Relaxed structures: WMoSTe3

In WMoSTe3, every Mo atom was replaced by V, Zr or Hf. Each began in the structure of WMoSTe3, and the atoms and the lattice relaxed within its symmetry.

WHfSTe3 (P3m1), relaxed in rVV10:
{"group": "P3m1", "cell": {"a": 3.619, "c": 13.879}, "sites": [["Hf", "1b", "1/3", "2/3", 0.2571], ["S", "1b", "1/3", "2/3", 0.6307], ["Te", "1b", "1/3", "2/3", 0.8662], ["Te", "1c", "2/3", "1/3", 0.1138], ["Te", "1c", "2/3", "1/3", 0.3996], ["W", "1c", "2/3", "1/3", 0.7326]]}

WHfSTe3 (P3m1), held on the lattice of WMoSTe3, relaxed in rVV10:
{"group": "P3m1", "cell": {"a": 3.492, "c": 13.814}, "sites": [["Hf", "1b", "1/3", "2/3", 0.2564], ["S", "1b", "1/3", "2/3", 0.6277], ["Te", "1b", "1/3", "2/3", 0.8696], ["Te", "1c", "2/3", "1/3", 0.1075], ["Te", "1c", "2/3", "1/3", 0.4064], ["W", "1c", "2/3", "1/3", 0.7325]]}
